Relaxed structures: MnFe2Si

In MnFe2Si, one Fe atom in 16 was replaced by Cr, Cu or Zn. All runs used one cell of 32 atoms, in which the atoms and the lattice relaxed.

Cr substituting for Fe in MnFe2Si (Fm-3m), 1 in 16, spin-polarized, relaxed in PBEsol (doubtful):
{"group": "F-43m", "cell": {"a": 11.053}, "sites": [["Cr", "4a", 0, 0, 0], ["Fe", "4b", 0, 0, 0.5], ["Fe", "4c", 0.25, 0.25, 0.25], ["Fe", "4d", 0.25, 0.25, 0.75], ["Fe", "24f", 0, 0, 0.2516], ["Fe", "24g", 0.0011, 0.25, 0.25], ["Mn", "16e", 0.1234, 0.1234, 0.1234], ["Mn", "16e", 0.1247, 0.1247, 0.6247], ["Si", "16e", 0.1257, 0.1257, 0.3743], ["Si", "16e", 0.1273, 0.1273, 0.8727]]}

Cu substituting for Fe in MnFe2Si (Fm-3m), 1 in 16, spin-polarized, relaxed in PBEsol:
{"group": "F-43m", "cell": {"a": 11.064}, "sites": [["Cu", "4a", 0, 0, 0], ["Fe", "4b", 0, 0, 0.5], ["Fe", "4c", 0.25, 0.25, 0.25], ["Fe", "4d", 0.25, 0.25, 0.75], ["Fe", "24f", 0, 0, 0.2532], ["Fe", "24g", 0.0003, 0.25, 0.25], ["Mn", "16e", 0.125, 0.125, 0.125], ["Mn", "16e", 0.1255, 0.1255, 0.6255], ["Si", "16e", 0.1251, 0.1251, 0.3749], ["Si", "16e", 0.1258, 0.1258, 0.8742]]}

Zn substituting for Fe in MnFe2Si (Fm-3m), 1 in 16, spin-polarized, relaxed in PBEsol:
{"group": "F-43m", "cell": {"a": 11.083}, "sites": [["Fe", "4b", 0, 0, 0.5], ["Fe", "4c", 0.25, 0.25, 0.25], ["Fe", "4d", 0.25, 0.25, 0.75], ["Fe", "24f", 0, 0, 0.2517], ["Fe", "24g", 0.0006, 0.25, 0.25], ["Mn", "16e", 0.125, 0.125, 0.625], ["Mn", "16e", 0.1256, 0.1256, 0.1256], ["Si", "16e", 0.1251, 0.1251, 0.3749], ["Si", "16e", 0.1284, 0.1284, 0.8716], ["Zn", "4a", 0, 0, 0]]}
